Sr4Ru2CoNiSi4 (P1)

Sr4Ru2CoNiSi4 was built from Sr2RuCoSi2 (P-4m2) by replacing 50% of the Co by Ni in an ordered pattern, then rearranging the Co and Ru atoms into a pattern of space group P1.

Method
Structure relaxed by r2SCAN in our DFT code. Also run on that structure: the hybrid HSE06 (our DFT code).

Computing times, on virtual CPUs of a shared AMD EPYC server
Method | k-points | One run
r2SCAN (our DFT code) | 4×4×4 | 2.5 min on 4 CPUs
r2SCAN (GPAW) | 4×4×4 | not given
r2SCAN+rVV10 (our DFT code) | 4×4×4 | 98 s on 4 CPUs
HSE06 (our DFT code) | 4×4×4 | 3.4 min on 12 CPUs
One run is the wall time to compute the 24-atom cell from scratch, at fixed geometry with those k-points, plus any analysis of its bands, orbitals and charges, which differs between methods.

The properties listed below are for a state with no moment on Co or Ni. HSE06 tends to make a metal's bands too wide and its moments too large, so a GGA is often nearer to measurement. The density of states is a broadened average over interpolated bands, and can be 20% or more from the value at the Fermi level itself.

Properties
Property | Method and value
Formation energy (eV/atom) | r2SCAN gives −0.557
Volume per atom (Å³) | r2SCAN gives 24.16
Density of states within 0.4 eV of E_F (states/eV per atom) | r2SCAN gives 0.58, HSE06 gives 0.46

It has no band gap in r2SCAN. It has none in HSE06 either.

Stability
At 0 K, the machine-learned potential MACE-MPA-0 finds no imaginary vibration at the zone centre. In r2SCAN another ordering, of space group Fmm2, lies 5 meV/atom lower.

Structure
The crystal is triclinic (P1). Its primitive cell in fractional coordinates:
a, b, c = 8.094, 8.095, 9.734 Å; α, β, γ = 90.12°, 114.58°, 89.68°
Si 0.3098 0.0062 0.1275
Si 0.8238 0.4989 0.1312
Si 0.8152 0.0016 0.1287
Si 0.3084 0.4928 0.1267
Si 0.9359 0.7419 0.8695
Si 0.4297 0.254 0.8718
Si 0.9438 0.2551 0.8732
Si 0.4338 0.7491 0.8713
Ni 0.9988 0.0004 0.9968
Ni 0.5012 0.4994 0.0032
Co 0.0031 0.4969 0
Co 0.2481 0.2521 0.0001
Ru 0.4967 0.0033 0.9998
Ru 0.7524 0.7473 0.9999
Ru 0.7508 0.2534 0.9965
Ru 0.2486 0.7474 0.0037
Sr 0.1002 0.4991 0.7003
Sr 0.6021 0.0013 0.7015
Sr 0.6004 0.4985 0.701
Sr 0.0997 0.0017 0.7017
Sr 0.648 0.7487 0.2985
Sr 0.1508 0.2497 0.2996
Sr 0.6476 0.2507 0.2982
Sr 0.1512 0.7504 0.2992